Relaxed structures: B2NAs

In B2NAs, every As atom was replaced by P or Sb. Each began in the structure of B2NAs, and the atoms and the lattice relaxed within its symmetry.

B2NAs (P-6m2), unstable to distortion according to a learned potential, relaxed in rev-vdW-DF2 (VASP):
{"group": "P-6m2", "cell": {"a": 3.057, "c": 6.605}, "sites": [["As", "1e", "2/3", "1/3", 0], ["B", "1c", "1/3", "2/3", 0], ["B", "1f", "2/3", "1/3", 0.5], ["N", "1b", 0, 0, 0.5]]}

B2NSb (P-6m2), unstable to distortion according to a learned potential, relaxed in rev-vdW-DF2 (VASP):
{"group": "P-6m2", "cell": {"a": 3.368, "c": 6.403}, "sites": [["B", "1c", "1/3", "2/3", 0], ["B", "1f", "2/3", "1/3", 0.5], ["N", "1b", 0, 0, 0.5], ["Sb", "1e", "2/3", "1/3", 0]]}

B2NSb (P-6m2), held on the lattice of B2NAs, relaxed in rev-vdW-DF2 (VASP):
{"group": "P-6m2", "cell": {"a": 3.057, "c": 6.604}, "sites": [["B", "1c", "1/3", "2/3", 0], ["B", "1f", "2/3", "1/3", 0.5], ["N", "1b", 0, 0, 0.5], ["Sb", "1e", "2/3", "1/3", 0]]}
